Crystal record: CsZnAs (C2/m)

The starting structure is a calculated one from the Alexandria database (agm003152831).

How was it computed?
Our DFT code relaxed the cell in r2SCAN, with our DFT code's soft PAW datasets, plane waves to 500 eV, Gaussian smearing of 0.02 eV. That geometry also served for the hybrid HSE06 (our DFT code) and LDA+SOC (GPAW). A copy was also relaxed with PBEsol (our DFT code).

Computing times, on virtual CPUs of a shared AMD EPYC server
Method | k-points | One run
r2SCAN (our DFT code) | 7×7×4 | 74 s on 1 CPU
PBEsol (our DFT code) | 7×7×4 | 42 s on 1 CPU
LDA+SOC (GPAW) | 7×7×4 | not given
mBJ (VASP) | 7×7×4 | not given
MS0 (VASP) | 7×7×4 | not given
r2SCAN0 (our DFT code) | 4×4×3 | 70 s on 2 CPUs
HSE06 (our DFT code) | 4×4×3 | 71 s on 1 CPU
One run is the wall time to compute the 6-atom cell from scratch, at fixed geometry with those k-points, plus any analysis of its bands, orbitals and charges, which differs between methods.

Where are the atoms?
data_CsZnAs
_symmetry_space_group_name_H-M 'C2/m'
_symmetry_Int_Tables_number 12
_cell_length_a 14.538
_cell_length_b 4.198
_cell_length_c 6.758
_cell_angle_alpha 90
_cell_angle_beta 105.4
_cell_angle_gamma 90
loop_
_atom_site_label
_atom_site_fract_x
_atom_site_fract_y
_atom_site_fract_z
Zn1 0.7846 0 0.1039
As1 0.3659 0 0.2074
Cs1 0.0877 0 0.3054

What is known of its stability?
At 0 K, r2SCAN finds no imaginary vibration at the zone centre.

What does the calculation predict?
Property | Method and value
Band gap (eV) | r2SCAN gives 1.40, HSE06 gives 1.70, PBEsol gives 1.01, LDA+SOC gives 0.77
Formation energy (eV/atom) | r2SCAN gives −0.559, PBEsol gives −0.402
Volume per atom (Å³) | r2SCAN gives 33.13, PBEsol gives 31.66
Mean static permittivity | r2SCAN gives 10.8
Bulk modulus (GPa) | PBEsol gives 21
Long-wavelength refractive index | r2SCAN gives 2.51
Shear modulus (GPa) | PBEsol gives 11

In r2SCAN the valence edge is mainly As p. r2SCAN0 typically makes a semiconductor's gap 0.7 eV too wide. The hybrid r2SCAN0 in our DFT code disagrees on the band gap, giving 2.59 eV.